Relaxed structures: MgZn7O8

In MgZn7O8, one O atom in 16 (site 3 of 8) was replaced by H, N or F. All runs used one cell of 32 atoms, in which the atoms and the lattice relaxed.

MgZn7O8 (Pm), relaxed in PBE:
{"group": "Pm", "cell": {"a": 5.678, "b": 3.286, "c": 10.556, "beta": 90.0}, "sites": [["Mg", "1a", 0.1687, 0, 0.5011], ["O", "1a", 0.1668, 0, 0.8087], ["O", "1a", 0.1672, 0, 0.312], ["O", "1a", 0.8335, 0, 0.0601], ["O", "1a", 0.8354, 0, 0.5593], ["O", "1b", 0.3311, 0.5, 0.559], ["O", "1b", 0.3326, 0.5, 0.0596], ["O", "1b", 0.6666, 0.5, 0.3102], ["O", "1b", 0.6669, 0.5, 0.8101], ["Zn", "1a", 0.1666, 0, 0.9991], ["Zn", "1a", 0.8319, 0, 0.7492], ["Zn", "1a", 0.8344, 0, 0.2504], ["Zn", "1b", 0.332, 0.5, 0.2497], ["Zn", "1b", 0.3344, 0.5, 0.7489], ["Zn", "1b", 0.6651, 0.5, 0.5011], ["Zn", "1b", 0.6668, 0.5, 0.0003]]}

H substituting for O (site 3 of 8) in MgZn7O8 (Pm), 1 in 16, relaxed in PBE:
32
Lattice="-5.6848 3.2943 -0.0075 5.6848 3.2943 0.0075 -0.014 -3.2943 -10.6123" pbc="T T T"
Zn -0.968 -1.647 -10.567
Zn 1.935 -0.081 -10.571
Zn -3.75 0.081 -10.579
Zn -0.917 1.647 -10.609
O -0.96 -1.647 -8.576
O -3.809 -0.006 -8.621
O 1.876 0.006 -8.613
O -0.947 1.647 -8.625
Zn 0.937 -1.647 -7.921
Zn -1.905 0.005 -7.943
Zn 3.78 -0.005 -7.936
Zn 0.941 1.647 -7.924
O -1.895 0.005 -5.938
O -4.762 1.647 -5.919
O 0.925 1.647 -5.924
O -1.895 3.29 -5.938
Zn 1.895 0.005 -5.32
Mg -0.973 1.647 -5.32
Mg 4.699 1.647 -5.328
Zn 1.895 3.289 -5.32
O -0.959 1.647 -3.322
O -3.799 3.292 -3.266
O 1.886 3.297 -3.259
O -0.963 4.942 -3.313
Zn 0.929 4.942 -2.825
Zn 0.92 1.647 -2.671
Zn -1.888 3.282 -2.663
Zn 3.797 3.306 -2.656
O 0.943 1.647 -0.644
O -1.877 3.303 -0.643
O 3.807 3.286 -0.636
H 0.865 4.942 -0.568

F substituting for O (site 3 of 8) in MgZn7O8 (Pm), 1 in 16, relaxed in PBE:
32
Lattice="-5.7101 3.3033 -0.0029 5.7101 3.3033 0.0029 -0.0055 -3.3033 -10.647" pbc="T T T"
Zn -0.956 -1.652 -10.598
Zn 1.971 -0.129 -10.58
Zn -3.74 0.129 -10.583
Zn -1.102 1.652 -10.574
O -0.955 -1.652 -8.594
O -3.814 0.003 -8.62
O 1.896 -0.003 -8.617
O -0.958 1.652 -8.611
Zn 0.952 1.652 -7.971
Zn 0.944 -1.652 -7.932
Zn -1.909 -0.007 -7.948
Zn 3.801 0.007 -7.945
O 0.93 1.652 -5.964
O -1.895 0.003 -5.947
O -4.779 1.652 -5.923
O -1.895 3.3 -5.947
Zn 1.911 0.016 -5.351
Zn 1.911 3.287 -5.351
Mg -0.968 1.652 -5.336
Mg 4.725 1.652 -5.342
O -0.953 1.652 -3.334
O -3.798 3.315 -3.307
O 1.912 3.291 -3.304
O -0.961 4.955 -3.33
Zn 0.955 4.955 -2.918
Zn 0.935 1.652 -2.679
Zn -1.889 3.293 -2.674
Zn 3.821 3.313 -2.672
O 0.938 1.652 -0.651
O -1.892 3.293 -0.65
O 3.818 3.314 -0.647
F 0.952 4.955 -0.647
